Relaxed structures: Cs4HfZrI12

One point defect at a time was put into Cs4HfZrI12: I vacancy (next to 1 Zr); I vacancy (next to 1 Hf); Cs vacancy (site 1 of 2). The perfect cell has 36 atoms. Its lattice was held, and the atoms relaxed.

A neutral I vacancy (next to 1 Zr) in Cs4HfZrI12 (R-3m), 36-atom cell, spin-polarized, relaxed in PBEsol:
35
Lattice="4.0795 -7.0659 0 -8.159 0 0 4.0795 2.3553 -26.5952" pbc="T T T"
Cs 0.199 0.115 -25.088
I 2.17 -3.458 -24.988
I 6.328 -3.444 -24.916
I 4.261 0.136 -24.916
Cs 0.051 -4.681 -21.78
I 4.05 -4.824 -21.623
I 1.927 -1.147 -21.623
Zr 0.272 0.157 -19.728
I -0.263 -2.394 -18.622
I -2.205 0.969 -18.622
Cs 3.851 -2.487 -18.186
I 2.071 1.196 -18.007
I 2.004 -3.553 -14.994
I -2.143 -3.535 -14.891
I -4.133 -0.088 -14.891
Cs -0.159 -0.092 -14.827
Hf 3.975 -2.416 -13.268
I 3.95 -4.744 -11.688
I 1.946 -1.273 -11.688
I -2.213 -1.277 -11.603
Cs -0.097 -4.766 -11.537
I -2.023 -5.879 -8.279
I 2.012 -5.879 -8.291
I -0.006 -2.384 -8.291
Cs -4.102 -2.369 -8.213
Zr 0.007 -4.707 -6.64
Cs 0.025 0.014 -5.058
I -1.996 -3.532 -4.983
I 2.036 -3.535 -5.001
I -4.057 0.037 -4.983
Cs 0.1 -4.653 -1.75
I -3.973 -4.691 -1.636
I -6.049 -1.095 -1.636
I -1.878 -1.084 -1.578
Hf -3.928 -6.978 0.001

A neutral I vacancy (next to 1 Hf) in Cs4HfZrI12 (R-3m), 36-atom cell, spin-polarized, relaxed in PBEsol:
35
Lattice="4.0795 -7.0659 0 -8.159 0 0 4.0795 2.3553 -26.5952" pbc="T T T"
I 1.939 -3.589 -24.952
I 6.22 -3.589 -24.952
Cs 0 0.085 -24.642
I 4.079 -4.57 -21.589
I -2.035 -0.996 -21.632
I 2.035 -0.996 -21.632
Cs 0 -4.515 -21.363
Zr 0 0.149 -19.938
I 0 -2.2 -18.327
Cs 4.079 -2.249 -18.268
I -2.02 1.282 -18.298
I 2.02 1.282 -18.298
Cs 0 0.029 -14.96
I -2.077 -3.49 -14.944
I 2.077 -3.49 -14.944
I -4.079 -0.028 -14.933
Hf -4.079 -2.348 -13.306
Cs 0 -4.735 -11.657
I 4.079 -4.67 -11.682
I -2.078 -1.205 -11.672
I 2.078 -1.205 -11.672
I -2.025 -5.999 -8.29
I 2.025 -5.999 -8.29
I 0 -2.516 -8.346
Cs -4.079 -2.446 -8.34
Zr 0 -4.829 -6.683
Cs 0 -0.173 -5.24
I -2.005 -3.614 -5.02
I 2.005 -3.614 -5.02
I -4.079 -0.085 -4.965
Cs 0 -4.933 -1.924
I -4.079 -4.726 -1.925
I -6.232 -1.405 -1.278
I -1.927 -1.405 -1.278
Hf -4.079 -6.757 -0.193

A neutral Cs vacancy (site 1 of 2) in Cs4HfZrI12 (R-3m), 36-atom cell, spin-polarized, relaxed in PBEsol:
{"group": "R3m", "cell": {"a": 8.159, "c": 79.785}, "sites": [["Cs", "3a", 0, 0, 0.0617], ["Cs", "3a", 0, 0, 0.188], ["Cs", "3a", 0, 0, 0.4374], ["Cs", "3a", 0, 0, 0.563], ["Cs", "3a", 0, 0, 0.6863], ["Cs", "3a", 0, 0, 0.8125], ["Cs", "3a", 0, 0, 0.938], ["Hf", "3a", 0, 0, 0.5001], ["Hf", "3a", 0, 0, 0.9997], ["I", "9b", 0.0026, 0.5013, 0.9375], ["I", "9b", 0.0047, 0.5024, 0.4369], ["I", "9b", 0.0064, 0.5032, 0.1872], ["I", "9b", 0.0079, 0.5039, 0.6871], ["I", "9b", 0.1688, 0.3377, 0.3957], ["I", "9b", 0.1696, 0.3392, 0.8964], ["I", "9b", 0.17, 0.3399, 0.1462], ["I", "9b", 0.1701, 0.3402, 0.6462], ["Zr", "3a", 0, 0, 0.251], ["Zr", "3a", 0, 0, 0.7496]]}
